Relaxed structures from a DFT study of interstitial O in GeSe2 (I-42d)

They can include metastable forms and reference structures, such as a clean host or a free molecule. Learned potentials proposed many of the starting structures, and made any amorphous part.

A periodic cell (Ge16OSe32, charge -2), relaxed in r2SCAN+rVV10:
49
Lattice="-11.5864 0 0 0 -11.5864 0 -5.7932 -5.7932 9.6418" pbc="T T T"
Ge -5.75 -11.58 0.141
O -11.076 -4.64 0.87
Se -4.246 -4.24 0.934
Se -1.35 -1.755 0.951
Se -1.697 -7.329 1.101
Se -10.286 -10.174 1.15
Se -7.216 -7.166 1.225
Se -4.331 -10.034 1.262
Se -7.129 -1.501 1.36
Ge -11.301 -3.234 2.118
Ge -11.744 -8.692 2.296
Ge -5.81 -8.613 2.457
Ge -5.541 -2.936 2.473
Se -8.917 -3.933 2.646
Se -10.257 -7.193 3.396
Se -4.068 -13 3.533
Se -13.013 -4.415 3.481
Se -13.111 -10.125 3.599
Se -7.337 -10.059 3.575
Se -4.406 -7.211 3.769
Se -10.889 -12.793 3.88
Se -6.561 -4.407 3.923
Ge -9.325 -14.274 4.622
Ge -8.844 -8.597 4.699
Ge -14.256 -2.891 4.745
Ge -2.932 -8.706 4.875
Se -7.516 -13.189 5.738
Se -7.417 -7.133 5.897
Se -10.274 -9.984 5.971
Se -12.99 -7.318 6.048
Se -4.139 -4.303 6.039
Se -13.037 -12.901 6.085
Se -4.423 -10.126 6.051
Se -10.379 -4.274 6.128
Ge -8.834 -11.621 6.956
Ge -8.81 -5.668 7.159
Ge -14.639 -11.643 7.289
Ge -14.367 -5.804 7.264
Se -7.366 -10.205 8.123
Se -7.185 -15.969 8.306
Se -10.259 -12.961 8.312
Se -16.132 -13.059 8.444
Se -15.869 -7.243 8.388
Se -13.259 -10.152 8.545
Se -10.106 -7.157 8.479
Se -13.039 -15.96 8.598
Ge -6.096 -11.625 9.518
Ge -11.607 -11.491 9.608
Ge -5.857 -5.903 9.561

A periodic cell (Ge16OSe32), relaxed in r2SCAN+rVV10:
49
Lattice="-11.5864 0 0 0 -11.5864 0 -5.7932 -5.7932 9.6418" pbc="T T T"
Ge -0.164 -5.59 0.02
Ge -5.832 -11.646 0.115
Se -1.689 -1.546 0.858
Se -4.115 -4.272 0.985
Se -10.352 -10.158 1.063
Se -1.591 -7.16 1.109
O -11.079 -4.279 1.09
Se -4.351 -10.12 1.181
Se -7.146 -7.162 1.163
Se -7.112 -1.581 1.417
Ge -11.911 -3.023 2.107
Ge -11.768 -8.691 2.271
Ge -5.786 -8.662 2.388
Ge -5.419 -2.914 2.451
Se -8.456 -4.394 2.92
Se -10.602 -13.063 3.321
Se -10.303 -7.266 3.443
Se -13.129 -10.146 3.541
Se -7.31 -10.09 3.514
Se -4.11 -12.931 3.647
Se -13.161 -4.368 3.609
Se -4.359 -7.266 3.657
Se -6.38 -4.469 3.974
Ge -9.263 -2.937 4.603
Ge -8.832 -8.672 4.659
Ge -2.918 -8.714 4.819
Ge -14.363 -14.391 4.93
Se -7.52 -13.207 5.629
Se -10.233 -10.19 5.831
Se -7.482 -7.154 5.885
Se -4.341 -10.165 6.032
Se -13.057 -7.245 6.007
Se -10.525 -4.279 6.118
Se -12.979 -12.974 6.224
Se -4.243 -4.179 6.224
Ge -8.745 -11.662 6.976
Ge -8.94 -5.721 7.112
Ge -14.475 -11.495 7.34
Ge -14.494 -5.85 7.283
Se -7.267 -10.169 8.093
Se -7.384 -15.939 8.286
Se -10.128 -12.979 8.374
Se -16.044 -7.277 8.363
Se -10.285 -7.213 8.353
Se -13.019 -10.036 8.493
Se -13.17 -16.035 8.66
Se -15.907 -12.801 8.718
Ge -5.967 -5.828 9.484
Ge -11.493 -11.481 9.609

A periodic cell (Ge16OSe32, charge +2), relaxed in r2SCAN+rVV10:
49
Lattice="-11.5864 0 0 0 -11.5864 0 -5.7932 -5.7932 9.6418" pbc="T T T"
Ge -0.05 -0.063 0.004
Se -4.439 -9.912 1.104
Se -1.589 -7.264 1.106
O -11.087 -4.458 1.103
Se -10.233 -10.21 1.238
Se -7.322 -7.023 1.2
Se -4.328 -4.334 1.203
Se -1.525 -1.508 1.214
Se -7.15 -1.389 1.192
Se -8.644 -4.585 2.167
Ge -11.882 -3.238 2.191
Ge -11.742 -8.731 2.328
Ge -5.887 -8.568 2.426
Ge -5.589 -2.715 2.359
Se -9.692 -2.341 2.865
Se -13.196 -10.144 3.546
Se -7.348 -10.059 3.518
Se -10.348 -7.271 3.547
Se -4.408 -7.177 3.62
Se -4.239 -12.901 3.651
Se -13.147 -4.448 3.738
Se -6.92 -4.305 3.785
Ge -8.834 -8.659 4.726
Ge -2.985 -8.673 4.782
Ge -14.494 -14.43 4.895
Ge -8.649 -14.576 5.013
Se -7.324 -12.91 5.942
Se -10.267 -10.166 5.86
Se -7.365 -7.216 5.916
Se -4.413 -10.113 6.01
Se -13.142 -7.209 5.992
Se -13.064 -13.002 6.112
Se -10.203 -4.359 6.062
Se -4.425 -4.198 6.135
Ge -14.506 -11.457 7.246
Ge -8.827 -11.496 7.171
Ge -14.605 -5.813 7.223
Ge -8.742 -5.844 7.252
Se -7.333 -10.051 8.294
Se -13.012 -9.958 8.31
Se -13.143 -15.942 8.408
Se -10.196 -12.95 8.433
Se -16.024 -7.294 8.417
Se -10.23 -7.224 8.426
Se -7.312 -15.999 8.466
Se -15.897 -12.813 8.633
Ge -11.593 -17.267 9.596
Ge -6.011 -11.5 9.613
Ge -11.632 -11.421 9.552

A periodic cell (Ge16OSe32, charge +4), relaxed in r2SCAN+rVV10:
49
Lattice="-11.5864 0 0 0 -11.5864 0 -5.7932 -5.7932 9.6418" pbc="T T T"
Ge -5.577 -0.135 0.148
Ge -0.247 -11.482 0.163
Se -1.601 -7.312 1.026
O -11.104 -10.165 1.22
Se -8.642 -10.17 1.228
Se -4.12 -10.17 1.224
Se -7.078 -7.116 1.157
Se -10.308 -4.352 1.2
Se -4.19 -4.315 1.225
Se -7.119 -1.605 1.233
Se -1.623 -1.413 1.334
Ge -11.822 -8.807 2.243
Ge -5.551 -8.549 2.254
Ge -5.702 -3.043 2.534
Ge -11.715 -2.893 2.453
Se -10.131 -7.413 3.17
Se -7.203 -10.147 3.253
Se -10.068 -13.087 3.48
Se -7.274 -4.463 3.604
Se -4.326 -7.15 3.681
Se -13.06 -4.345 3.74
Se -4.389 -13.087 3.76
Se -13.106 -10.09 3.752
Ge -8.824 -8.723 4.634
Ge -8.698 -2.963 4.788
Ge -14.488 -8.575 4.946
Ge -14.477 -14.463 4.963
Se -10.187 -10.241 5.797
Se -7.238 -13.068 5.936
Se -7.309 -7.358 5.855
Se -10.186 -4.461 5.903
Se -13.027 -13 6.124
Se -4.37 -10.02 6.126
Se -13.087 -7.116 6.218
Se -4.388 -4.275 6.223
Ge -8.687 -11.593 7.089
Ge -8.721 -5.875 7.113
Ge -14.483 -11.496 7.293
Ge -14.613 -5.764 7.426
Se -7.299 -15.957 8.29
Se -10.148 -12.978 8.328
Se -7.307 -10.118 8.325
Se -10.125 -7.319 8.373
Se -15.92 -12.972 8.477
Se -12.992 -10.027 8.454
Se -13.028 -15.908 8.831
Se -15.934 -7.086 8.865
Ge -5.916 -11.572 9.585
Ge -11.457 -11.448 9.577

A periodic cell (Ge16OSe32, charge -1, atomic moments summing to 0.7 μB), relaxed in r2SCAN+rVV10:
49
Lattice="-11.5864 0 0 0 -11.5864 0 -5.7932 -5.7932 9.6418" pbc="T T T"
Ge -5.835 -11.638 0.107
O -10.973 -4.46 0.941
Se -1.517 -1.646 0.947
Se -4.182 -4.279 0.977
Se -10.339 -10.164 1.083
Se -1.621 -7.237 1.079
Se -4.375 -10.102 1.192
Se -7.203 -7.165 1.175
Se -7.146 -1.569 1.384
Ge -11.505 -3.089 2.116
Ge -11.764 -8.694 2.271
Ge -5.829 -8.659 2.393
Ge -5.47 -2.908 2.442
Se -8.604 -4.213 2.905
Se -10.293 -7.245 3.424
Se -13.13 -10.148 3.54
Se -7.345 -10.09 3.532
Se -13.081 -4.351 3.523
Se -4.116 -12.951 3.605
Se -4.387 -7.253 3.647
Se -10.647 -12.807 3.674
Se -6.483 -4.434 3.94
Ge -9.268 -14.363 4.68
Ge -8.841 -8.638 4.679
Ge -14.314 -14.435 4.83
Ge -2.929 -8.709 4.799
Se -7.481 -13.175 5.755
Se -10.255 -10.066 5.935
Se -7.451 -7.142 5.885
Se -4.356 -10.146 6.02
Se -13.059 -7.27 6
Se -4.222 -4.223 6.121
Se -13.004 -12.969 6.171
Se -10.449 -4.258 6.169
Ge -8.764 -11.603 7.001
Ge -8.895 -5.724 7.149
Ge -14.544 -11.578 7.305
Ge -14.488 -5.847 7.252
Se -7.294 -10.164 8.14
Se -7.318 -15.963 8.305
Se -10.186 -12.945 8.354
Se -15.997 -7.286 8.365
Se -10.237 -7.217 8.411
Se -16.008 -12.973 8.524
Se -13.168 -10.08 8.531
Se -13.148 -16.029 8.609
Ge -5.944 -5.876 9.523
Ge -11.568 -11.48 9.604
Ge -5.961 -11.508 9.58

A periodic cell (Ge16OSe32, charge +1, atomic moments summing to 0.7 μB), relaxed in r2SCAN+rVV10:
49
Lattice="-11.5864 0 0 0 -11.5864 0 -5.7932 -5.7932 9.6418" pbc="T T T"
Ge -0.194 -5.59 0.049
Se -10.252 -10.137 1.139
Se -4.37 -10.099 1.119
Se -7.277 -7.24 1.119
O -11.026 -4.314 1.113
Se -1.56 -7.183 1.162
Se -4.348 -4.371 1.226
Se -7.23 -1.456 1.216
Se -1.512 -1.49 1.161
Se -8.569 -4.689 2.118
Ge -11.737 -3.083 2.249
Ge -11.728 -8.709 2.325
Ge -5.829 -8.7 2.364
Ge -5.643 -2.764 2.379
Se -10.089 -13.293 3.304
Se -13.167 -10.147 3.538
Se -7.322 -10.119 3.523
Se -10.298 -7.292 3.548
Se -4.256 -12.933 3.628
Se -4.424 -7.255 3.592
Se -13.118 -4.376 3.656
Se -7.019 -4.27 3.791
Ge -8.801 -8.703 4.72
Ge -2.97 -8.69 4.783
Ge -8.792 -14.482 4.897
Ge -14.461 -14.421 4.871
Se -10.23 -10.206 5.866
Se -7.357 -7.241 5.915
Se -7.327 -12.999 6.003
Se -4.418 -10.109 6.01
Se -13.118 -7.218 5.965
Se -10.233 -4.38 6
Se -13.064 -12.982 6.117
Se -4.371 -4.221 6.096
Ge -14.523 -11.465 7.248
Ge -8.78 -11.528 7.181
Ge -14.567 -5.814 7.209
Ge -8.771 -5.837 7.195
Se -12.991 -10.022 8.316
Se -7.363 -10.022 8.334
Se -13.106 -15.98 8.429
Se -7.321 -15.993 8.397
Se -10.184 -12.962 8.43
Se -16.003 -7.273 8.406
Se -10.219 -7.255 8.398
Se -15.932 -12.754 8.669
Ge -11.641 -11.49 9.591
Ge -11.62 -5.789 9.622
Ge -5.861 -5.835 9.601

A periodic cell (Ge16OSe32, charge +3, atomic moments summing to 0.7 μB), relaxed in r2SCAN+rVV10:
49
Lattice="-11.5864 0 0 0 -11.5864 0 -5.7932 -5.7932 9.6418" pbc="T T T"
Ge -0.052 -0.066 0.019
Se -4.409 -9.9 1.088
Se -1.606 -7.255 1.1
O -11.104 -4.456 1.095
Se -10.22 -10.215 1.244
Se -7.325 -7.052 1.183
Se -4.29 -4.323 1.184
Se -1.542 -1.502 1.234
Se -7.146 -1.359 1.209
Se -8.662 -4.642 2.159
Ge -11.891 -3.238 2.186
Ge -11.728 -8.707 2.294
Ge -5.578 -2.713 2.332
Ge -5.883 -8.584 2.415
Se -9.675 -2.384 2.844
Se -13.166 -10.115 3.535
Se -7.351 -10.054 3.523
Se -10.355 -7.244 3.575
Se -4.426 -7.186 3.625
Se -4.247 -12.922 3.659
Se -13.135 -4.439 3.753
Se -6.922 -4.33 3.759
Ge -8.822 -8.648 4.739
Ge -3.002 -8.678 4.777
Ge -14.488 -14.432 4.916
Ge -8.632 -14.577 5.011
Se -7.315 -12.899 5.926
Se -10.289 -10.156 5.852
Se -7.345 -7.203 5.908
Se -4.434 -10.117 6.009
Se -13.14 -7.248 6.008
Se -13.059 -12.985 6.127
Se -10.194 -4.354 6.057
Se -4.425 -4.208 6.138
Ge -8.832 -11.489 7.146
Ge -14.606 -5.827 7.228
Ge -8.728 -5.838 7.245
Ge -14.524 -11.457 7.252
Se -7.347 -10.043 8.28
Se -13.138 -15.945 8.399
Se -10.223 -12.94 8.399
Se -13.066 -9.956 8.402
Se -16.021 -7.297 8.439
Se -10.219 -7.215 8.423
Se -7.3 -16.002 8.468
Se -15.906 -12.805 8.647
Ge -11.579 -17.259 9.591
Ge -6.029 -11.491 9.609
Ge -11.621 -11.428 9.581

A periodic cell (Ge32OSe64, charge -2), relaxed in r2SCAN+rVV10:
97
Lattice="0 -11.5864 -9.6418 -11.5864 0 -9.6418 11.5864 0 -9.6418" pbc="T T T"
Ge 0.012 -8.723 -26.512
Se -1.459 -10.169 -25.349
Ge -2.917 -8.755 -24.128
Se -4.404 -10.118 -22.887
Se -1.455 -7.314 -22.945
Se 1.504 -9.988 -22.766
Ge -8.64 -11.571 -21.666
Ge -2.888 -5.858 -21.741
Se -1.522 -4.383 -20.563
Se -1.529 -10.179 -20.49
Se 4.374 -10.183 -20.548
Se -4.365 -7.27 -20.527
Se 1.442 -7.162 -20.462
Se -7.242 -10.145 -20.393
Ge 0.013 -11.574 -19.351
Ge -0.096 -5.766 -19.293
Ge 0.009 -0.072 -19.251
O 0.655 -4.547 -18.295
Se -1.287 -1.663 -18.175
Se -10.14 -10.153 -18.088
Se 1.426 -10.111 -18.133
Se 7.23 -10.131 -18.094
Se -1.502 -7.316 -18.144
Se 4.388 -7.188 -18.111
Se -4.334 -4.384 -18.081
Se -4.361 -10.095 -18.033
Se -7.216 -7.22 -18.043
Ge 0.346 -3.146 -17.014
Ge -0.033 -8.693 -16.911
Ge 5.787 -8.665 -16.908
Ge -5.746 -2.892 -16.897
Ge -5.785 -8.66 -16.812
Se 2.71 -3.956 -16.525
Se -1.451 -4.368 -15.798
Se -1.442 -10.14 -15.66
Se 4.312 -10.101 -15.729
Se 7.249 -7.275 -15.668
Se -10.15 -7.249 -15.67
Se 1.419 -7.236 -15.737
Se -7.222 -4.303 -15.685
Se -4.303 -1.472 -15.694
Se -7.243 -10.092 -15.607
Se -4.328 -7.231 -15.607
Se 5.019 -4.466 -15.355
Se 0.829 -1.16 -15.216
Ge 2.87 -8.662 -14.51
Ge -2.776 -2.917 -14.549
Ge 2.405 -2.667 -14.547
Ge -2.867 -8.691 -14.441
Ge -8.67 -8.618 -14.417
Se 4.231 -1.592 -13.417
Se 4.29 -7.208 -13.301
Se -7.244 -7.112 -13.263
Se 7.32 -4.354 -13.296
Se -10.103 -4.282 -13.258
Se -4.264 -4.286 -13.267
Se -7.204 -1.392 -13.288
Se -1.506 -1.341 -13.278
Se -4.29 -10.153 -13.237
Se 1.494 -10.134 -13.248
Se -1.432 -7.245 -13.237
Se 1.334 -4.274 -13.071
Ge 2.947 -0.035 -12.156
Ge -2.883 -5.78 -12.069
Ge 2.869 -5.722 -12.085
Ge -8.695 -5.719 -12.001
Ge -3.025 -0.046 -12.019
Se -4.366 -7.206 -10.895
Se 4.407 -4.356 -10.893
Se 7.253 -1.451 -10.875
Se -10.081 -1.439 -10.857
Se 1.473 -1.419 -10.898
Se -1.41 -10.178 -10.814
Se 1.529 -7.22 -10.807
Se -1.44 -4.369 -10.826
Se -7.256 -4.291 -10.786
Se -4.46 -1.436 -10.76
Ge 5.806 -5.806 -9.665
Ge 5.817 -0.004 -9.677
Ge 0.033 -5.8 -9.645
Ge -5.742 -5.728 -9.649
Ge -5.855 -0.021 -9.474
Se -4.225 -4.261 -8.612
Se 1.475 -4.344 -8.453
Se 4.388 -1.465 -8.475
Se -1.39 -1.443 -8.465
Se -1.403 -7.226 -8.414
Se -7.221 -1.516 -8.22
Ge 0.05 -2.883 -7.253
Ge -5.598 -2.954 -7.155
Se -4.115 -1.412 -6.106
Se 1.493 -1.432 -6.056
Se -1.363 -4.33 -6.024
Ge -2.801 -2.882 -4.818
Ge 2.939 -2.854 -4.826
Se -1.38 -1.456 -3.562
Ge -2.847 -0.013 -2.39

A periodic cell (Ge32OSe64), relaxed in r2SCAN+rVV10:
97
Lattice="0 -11.5864 -9.6418 -11.5864 0 -9.6418 11.5864 0 -9.6418" pbc="T T T"
Se -1.445 -10.143 -25.298
Ge -2.877 -8.726 -24.069
Ge 2.857 -8.648 -24.076
Se 1.421 -10.156 -22.946
Se -4.355 -10.121 -22.853
Se -1.419 -7.258 -22.889
Ge -2.839 -5.807 -21.679
Ge -2.94 -11.584 -21.641
Ge 2.914 -5.683 -21.581
Se 4.308 -10.236 -20.655
Se -1.449 -10.152 -20.481
Se -4.368 -7.201 -20.531
Se -1.494 -4.276 -20.48
Se -7.252 -10.206 -20.372
Se 1.502 -6.956 -20.155
Ge 11.545 -11.581 -19.281
Ge -0.059 -5.537 -19.09
Se -1.608 -1.467 -18.279
Se -10.194 -10.146 -18.052
Se -4.37 -10.087 -18.053
Se 1.45 -10.102 -18.135
Se 7.199 -10.142 -18.142
Se -7.258 -7.208 -18.107
Se 4.425 -7.202 -18.078
Se -4.412 -4.314 -18.132
Se -1.446 -7.146 -18.02
O 0.617 -4.23 -18.021
Ge -0.298 -3 -17.039
Ge -0.028 -8.705 -16.907
Ge 5.817 -8.691 -16.871
Ge 11.563 -8.674 -16.853
Ge -5.817 -8.634 -16.865
Se 3.151 -4.349 -16.403
Se 0.988 -1.471 -15.793
Se -1.497 -10.134 -15.727
Se 4.353 -10.13 -15.681
Se 1.411 -7.298 -15.676
Se -10.167 -7.219 -15.657
Se -1.659 -4.391 -15.708
Se -7.249 -4.327 -15.661
Se -4.411 -1.437 -15.672
Se -7.264 -10.066 -15.65
Se 7.288 -7.286 -15.645
Se -4.379 -7.202 -15.648
Se 5.222 -4.495 -15.31
Ge 2.409 -2.954 -14.639
Ge -2.902 -8.663 -14.498
Ge 2.887 -8.714 -14.474
Ge -2.977 -2.877 -14.45
Ge -8.671 -2.882 -14.437
Se 4.128 -1.642 -13.593
Se -4.325 -10.112 -13.282
Se -1.45 -7.222 -13.304
Se 4.274 -7.185 -13.309
Se 1.476 -10.159 -13.219
Se -10.119 -4.302 -13.206
Se -4.368 -4.324 -13.199
Se 7.418 -4.201 -13.198
Se -7.234 -1.442 -13.22
Se -1.527 -1.433 -13.248
Se -7.322 -7.227 -13.146
Se 1.209 -4.344 -13.125
Ge 2.878 -0.111 -12.23
Ge -2.889 -11.548 -12.064
Ge -2.895 -5.804 -12.071
Ge 2.81 -5.753 -12.099
Ge -8.68 -0.026 -11.989
Se 4.335 -4.331 -10.96
Se 7.177 -1.423 -10.964
Se -4.358 -7.241 -10.893
Se -1.434 -4.382 -10.858
Se 1.437 -1.472 -10.934
Se -1.462 -10.107 -10.832
Se 1.467 -7.243 -10.831
Se -7.17 -4.273 -10.787
Se -10.121 -1.451 -10.752
Se -4.352 -1.437 -10.769
Ge 5.746 -5.762 -9.702
Ge 0.054 0 -9.7
Ge 5.754 -0.004 -9.711
Ge 0.011 -5.808 -9.637
Ge -5.702 -5.749 -9.633
Ge -5.799 -0.049 -9.505
Se -4.117 -4.302 -8.638
Se 1.49 -4.358 -8.479
Se -1.355 -1.447 -8.462
Se 4.317 -1.436 -8.483
Se -1.451 -7.202 -8.401
Se -7.104 -1.583 -8.223
Ge 0.088 -2.892 -7.259
Ge 5.748 -2.878 -7.257
Ge -5.405 -2.922 -7.187
Se -4.03 -1.361 -6.07
Se -1.317 -4.322 -5.996
Se 1.495 -1.438 -6.027
Ge -2.675 -2.812 -4.793
Se -1.318 -1.34 -3.539

A periodic cell (Ge32OSe64, charge +2), relaxed in r2SCAN+rVV10:
97
Lattice="0 -11.5864 -9.6418 -11.5864 0 -9.6418 11.5864 0 -9.6418" pbc="T T T"
Ge 0.046 -8.702 -26.484
Se -1.445 -10.118 -25.315
Se 1.455 -10.178 -22.967
Se -4.286 -10.159 -22.928
Se -1.47 -7.176 -22.942
Ge 2.874 -11.531 -21.661
Ge 8.713 -11.568 -21.597
Se -1.382 -10.143 -20.565
Se -4.406 -7.224 -20.579
Se -1.552 -4.322 -20.557
Se -7.23 -10.134 -20.467
Se 4.353 -10.111 -20.484
Se 1.512 -7.065 -20.279
Ge -5.631 -11.484 -19.358
Ge 0.019 -11.577 -19.308
Ge -5.784 -5.792 -19.285
Ge -0.167 -5.744 -19.285
Ge 5.773 -11.548 -19.23
Ge 0.061 -0.051 -19.212
O 0.578 -4.453 -18.231
Se 1.414 -10.11 -18.084
Se -4.257 -10.031 -18.106
Se 7.156 -9.993 -18.078
Se -1.535 -7.266 -18.096
Se -7.21 -7.225 -18.059
Se -4.355 -4.334 -18.097
Se -10.098 -10.233 -17.953
Se 4.327 -7.052 -18.035
Se -1.427 -1.498 -18.014
Se 3.033 -4.607 -17.106
Ge -0.201 -3.27 -17.104
Ge -5.752 -8.658 -16.862
Ge -0.091 -8.731 -16.889
Ge -5.796 -2.91 -16.866
Ge 5.746 -8.599 -16.787
Se 2.008 -2.38 -16.422
Se -1.509 -10.172 -15.66
Se -7.193 -10.102 -15.66
Se 4.295 -10.081 -15.668
Se -4.299 -1.491 -15.69
Se 1.322 -7.304 -15.637
Se -10.116 -7.244 -15.644
Se -4.348 -7.236 -15.589
Se 7.251 -7.204 -15.625
Se -1.483 -4.517 -15.608
Se -7.239 -4.338 -15.649
Se 4.771 -4.312 -15.502
Ge 8.708 -8.68 -14.472
Ge -2.868 -2.929 -14.476
Ge -8.667 -8.682 -14.449
Ge -2.907 -8.71 -14.421
Ge 2.81 -8.708 -14.429
Ge 3.031 -3.011 -14.242
Se 4.278 -7.218 -13.297
Se -10.138 -4.311 -13.258
Se -1.366 -1.505 -13.328
Se -7.232 -1.427 -13.277
Se 4.357 -1.346 -13.308
Se 1.434 -10.172 -13.173
Se -4.324 -10.129 -13.153
Se -1.452 -7.3 -13.19
Se -7.278 -7.25 -13.168
Se 1.453 -4.369 -13.2
Se -4.304 -4.341 -13.237
Se 7.252 -4.166 -13.249
Ge 8.618 -5.78 -12.122
Ge -2.791 -0.007 -12.14
Ge -2.874 -5.803 -12.035
Ge 2.892 -5.846 -11.962
Ge -8.69 -5.716 -12.031
Ge -8.656 -0.027 -12.01
Se -7.161 -4.244 -10.964
Se -1.386 -4.369 -10.867
Se -4.262 -1.404 -10.918
Se 1.441 -7.278 -10.792
Se -4.344 -7.199 -10.796
Se 4.325 -4.354 -10.827
Se -10.077 -1.492 -10.766
Se 1.496 -1.439 -10.831
Se 7.239 -1.405 -10.759
Se -1.424 -10.174 -10.694
Ge -5.764 -5.668 -9.691
Ge 0.015 -5.801 -9.598
Se -1.41 -1.451 -8.48
Se -7.014 -1.416 -8.503
Se -1.407 -7.262 -8.401
Se -4.214 -4.357 -8.446
Se 1.461 -4.349 -8.415
Se 4.351 -1.419 -8.383
Ge -5.466 -2.719 -7.3
Ge 0.033 -2.866 -7.242
Se -1.433 -4.279 -6.018
Se 1.454 -1.427 -6.019
Se -4.17 -1.282 -5.997
Ge 2.902 -2.877 -4.826
Ge -2.784 -2.792 -4.782
Se -1.38 -1.384 -3.509

A periodic cell (Ge32OSe64, charge -1, atomic moments summing to 0.7 μB), relaxed in r2SCAN+rVV10:
97
Lattice="0 -11.5864 -9.6418 -11.5864 0 -9.6418 11.5864 0 -9.6418" pbc="T T T"
Ge -0.002 -8.717 -26.522
Se -1.452 -10.181 -25.351
Ge -2.889 -8.765 -24.117
Se -4.351 -10.155 -22.875
Se 1.49 -10.092 -22.863
Se -1.444 -7.296 -22.941
Ge -2.867 -5.84 -21.737
Se 4.358 -10.178 -20.572
Se -4.378 -7.241 -20.563
Se -1.49 -4.356 -20.555
Se -1.475 -10.175 -20.488
Se -7.226 -10.192 -20.392
Se 1.48 -7.142 -20.398
Ge 0.049 -11.577 -19.331
Ge 5.804 -11.574 -19.324
Ge -0.043 -5.71 -19.253
Ge -0.01 -0.059 -19.273
O 0.708 -4.462 -18.236
Se -1.408 -1.611 -18.229
Se -10.16 -10.15 -18.102
Se -4.349 -10.108 -18.056
Se 1.45 -10.103 -18.12
Se 7.229 -10.123 -18.103
Se -1.463 -7.257 -18.123
Se -7.219 -7.22 -18.091
Se 4.395 -7.178 -18.08
Se -4.33 -4.356 -18.128
Ge 0.145 -3.102 -17.06
Ge -5.789 -8.661 -16.856
Ge -0.03 -8.697 -16.909
Ge 5.796 -8.672 -16.89
Se 2.983 -4.142 -16.391
Se -1.514 -4.389 -15.788
Se -7.24 -10.106 -15.659
Se -1.46 -10.14 -15.689
Se 4.331 -10.103 -15.698
Se -10.157 -7.258 -15.672
Se 1.408 -7.253 -15.709
Se 7.279 -7.291 -15.659
Se -7.197 -4.321 -15.684
Se -4.314 -1.468 -15.699
Se -4.342 -7.225 -15.649
Se 0.965 -1.231 -15.466
Se 5.106 -4.472 -15.338
Ge -8.68 -8.656 -14.454
Ge -2.882 -8.681 -14.476
Ge 2.871 -8.673 -14.493
Ge -8.625 -2.883 -14.461
Ge -2.831 -2.921 -14.531
Ge 2.423 -2.754 -14.534
Se 4.225 -1.607 -13.442
Se -4.308 -10.136 -13.268
Se -7.245 -7.197 -13.252
Se -1.444 -7.249 -13.262
Se 4.269 -7.177 -13.304
Se -10.078 -4.313 -13.255
Se -4.29 -4.313 -13.259
Se 7.371 -4.26 -13.272
Se -7.195 -1.417 -13.269
Se -1.489 -1.414 -13.26
Se 1.493 -10.144 -13.232
Se 1.274 -4.278 -13.067
Ge 2.946 -0.059 -12.157
Ge -2.891 -5.8 -12.07
Ge 2.836 -5.722 -12.076
Ge -2.861 -11.565 -12.05
Ge -8.663 -5.751 -12.008
Ge -8.645 -0.013 -12.021
Ge -2.948 -0.046 -12.011
Se -4.367 -7.23 -10.892
Se 4.38 -4.334 -10.915
Se 1.48 -1.436 -10.893
Se 7.231 -1.423 -10.907
Se -1.423 -10.148 -10.818
Se 1.496 -7.234 -10.822
Se -1.443 -4.394 -10.827
Se -7.239 -4.309 -10.789
Se -10.075 -1.458 -10.815
Se -4.369 -1.46 -10.763
Ge 5.795 -5.781 -9.688
Ge 0.021 -5.818 -9.63
Ge -5.73 -5.745 -9.645
Ge -5.802 -0.054 -9.508
Se -4.161 -4.309 -8.622
Se 1.495 -4.364 -8.467
Se -1.356 -1.449 -8.456
Se 4.393 -1.443 -8.461
Se -1.437 -7.225 -8.402
Se -7.15 -1.568 -8.243
Ge 0.09 -2.894 -7.256
Ge 5.837 -2.897 -7.267
Ge -5.477 -2.932 -7.194
Se -4.063 -1.382 -6.1
Se -1.325 -4.33 -6.009
Se 1.519 -1.449 -6.042
Ge -2.718 -2.835 -4.817
Se -1.339 -1.388 -3.557
